Relaxed structures: K3InI4

A uniaxial stress strained K3InI4 along [100]. Positive strain is tensile. The atoms and the rest of the lattice relaxed, so that the only stress is the imposed one.

K3InI4 (I4/mmm), relaxed in r2SCAN (our DFT code):
{"group": "I4/mmm", "cell": {"a": 7.059, "c": 14.156}, "sites": [["I", "4c", 0, 0.5, 0], ["I", "4e", 0, 0, 0.251], ["In", "2b", 0, 0, 0.5], ["K", "2a", 0, 0, 0], ["K", "4d", 0, 0.5, 0.25]]}

K3InI4 (I4/mmm), relaxed in PBEsol (our DFT code):
{"group": "I4/mmm", "cell": {"a": 6.945, "c": 13.947}, "sites": [["I", "4c", 0, 0.5, 0], ["I", "4e", 0, 0, 0.2529], ["In", "2b", 0, 0, 0.5], ["K", "2a", 0, 0, 0], ["K", "4d", 0, 0.5, 0.25]]}

K3InI4 (I4/mmm), relaxed in LDA (CP2K):
{"group": "I4/mmm", "cell": {"a": 6.798, "c": 13.644}, "sites": [["I", "4c", 0, 0.5, 0], ["I", "4e", 0, 0, 0.2512], ["In", "2b", 0, 0, 0.5], ["K", "2a", 0, 0, 0], ["K", "4d", 0, 0.5, 0.25]]}

K3InI4 (I4/mmm), +1% uniaxial strain along [100], relaxed in r2SCAN (our DFT code):
{"group": "Immm", "cell": {"a": 7.052, "b": 7.13, "c": 14.141}, "sites": [["I", "2b", 0, 0.5, 0.5], ["I", "2d", 0, 0.5, 0], ["I", "4i", 0, 0, 0.251], ["In", "2c", 0, 0, 0.5], ["K", "2a", 0, 0, 0], ["K", "4j", 0, 0.5, 0.25]]}

K3InI4 (I4/mmm), +1% uniaxial strain along [100], relaxed in PBEsol (our DFT code):
{"group": "Immm", "cell": {"a": 6.939, "b": 7.015, "c": 13.933}, "sites": [["I", "2b", 0, 0.5, 0.5], ["I", "2d", 0, 0.5, 0], ["I", "4i", 0, 0, 0.2529], ["In", "2c", 0, 0, 0.5], ["K", "2a", 0, 0, 0], ["K", "4j", 0, 0.5, 0.25]]}

K3InI4 (I4/mmm), +1% uniaxial strain along [100], relaxed in LDA (CP2K):
{"group": "Immm", "cell": {"a": 6.793, "b": 6.867, "c": 13.633}, "sites": [["I", "2b", 0, 0.5, 0.5], ["I", "2d", 0, 0.5, 0], ["I", "4i", 0, 0, 0.2513], ["In", "2c", 0, 0, 0.5], ["K", "2a", 0, 0, 0], ["K", "4j", 0, 0.5, 0.25]]}

K3InI4 (I4/mmm), +2% uniaxial strain along [100], relaxed in r2SCAN (our DFT code):
{"group": "Immm", "cell": {"a": 7.045, "b": 7.201, "c": 14.127}, "sites": [["I", "2b", 0, 0.5, 0.5], ["I", "2d", 0, 0.5, 0], ["I", "4i", 0, 0, 0.2511], ["In", "2c", 0, 0, 0.5], ["K", "2a", 0, 0, 0], ["K", "4j", 0, 0.5, 0.2501]]}

K3InI4 (I4/mmm), +2% uniaxial strain along [100], relaxed in PBEsol (our DFT code):
{"group": "Immm", "cell": {"a": 6.932, "b": 7.084, "c": 13.92}, "sites": [["I", "2b", 0, 0.5, 0.5], ["I", "2d", 0, 0.5, 0], ["I", "4i", 0, 0, 0.2529], ["In", "2c", 0, 0, 0.5], ["K", "2a", 0, 0, 0], ["K", "4j", 0, 0.5, 0.2501]]}

K3InI4 (I4/mmm), +2% uniaxial strain along [100], relaxed in LDA (CP2K):
{"group": "Immm", "cell": {"a": 6.788, "b": 6.934, "c": 13.623}, "sites": [["I", "2b", 0, 0.5, 0.5], ["I", "2d", 0, 0.5, 0], ["I", "4i", 0, 0, 0.2513], ["In", "2c", 0, 0, 0.5], ["K", "2a", 0, 0, 0], ["K", "4j", 0, 0.5, 0.25]]}

K3InI4 (I4/mmm), +3% uniaxial strain along [100], relaxed in r2SCAN (our DFT code):
{"group": "Immm", "cell": {"a": 7.038, "b": 7.271, "c": 14.114}, "sites": [["I", "2b", 0, 0.5, 0.5], ["I", "2d", 0, 0.5, 0], ["I", "4i", 0, 0, 0.2511], ["In", "2c", 0, 0, 0.5], ["K", "2a", 0, 0, 0], ["K", "4j", 0, 0.5, 0.2501]]}

K3InI4 (I4/mmm), +3% uniaxial strain along [100], relaxed in PBEsol (our DFT code):
{"group": "Immm", "cell": {"a": 6.926, "b": 7.154, "c": 13.906}, "sites": [["I", "2b", 0, 0.5, 0.5], ["I", "2d", 0, 0.5, 0], ["I", "4i", 0, 0, 0.2529], ["In", "2c", 0, 0, 0.5], ["K", "2a", 0, 0, 0], ["K", "4j", 0, 0.5, 0.2501]]}

K3InI4 (I4/mmm), +3% uniaxial strain along [100], relaxed in LDA (CP2K):
{"group": "Immm", "cell": {"a": 6.782, "b": 7.002, "c": 13.611}, "sites": [["I", "2b", 0, 0.5, 0.5], ["I", "2d", 0, 0.5, 0], ["I", "4i", 0, 0, 0.2512], ["In", "2c", 0, 0, 0.5], ["K", "2a", 0, 0, 0], ["K", "4j", 0, 0.5, 0.25]]}

K3InI4 (I4/mmm), +3% uniaxial strain along [100], other dimensions held, relaxed in r2SCAN (our DFT code):
{"group": "Immm", "cell": {"a": 7.06, "b": 7.271, "c": 14.157}, "sites": [["I", "2b", 0, 0.5, 0.5], ["I", "2d", 0, 0.5, 0], ["I", "4i", 0, 0, 0.2512], ["In", "2c", 0, 0, 0.5], ["K", "2a", 0, 0, 0], ["K", "4j", 0, 0.5, 0.2501]]}

K3InI4 (I4/mmm), +3% uniaxial strain along [100], other dimensions held, relaxed in PBEsol (our DFT code):
{"group": "Immm", "cell": {"a": 6.945, "b": 7.154, "c": 13.947}, "sites": [["I", "2b", 0, 0.5, 0.5], ["I", "2d", 0, 0.5, 0], ["I", "4i", 0, 0, 0.2531], ["In", "2c", 0, 0, 0.5], ["K", "2a", 0, 0, 0], ["K", "4j", 0, 0.5, 0.2501]]}

K3InI4 (I4/mmm), +3% uniaxial strain along [100], other dimensions held, relaxed in LDA (CP2K):
{"group": "Immm", "cell": {"a": 6.799, "b": 7.002, "c": 13.644}, "sites": [["I", "2b", 0, 0.5, 0.5], ["I", "2d", 0, 0.5, 0], ["I", "4i", 0, 0, 0.2514], ["In", "2c", 0, 0, 0.5], ["K", "2a", 0, 0, 0], ["K", "4j", 0, 0.5, 0.25]]}
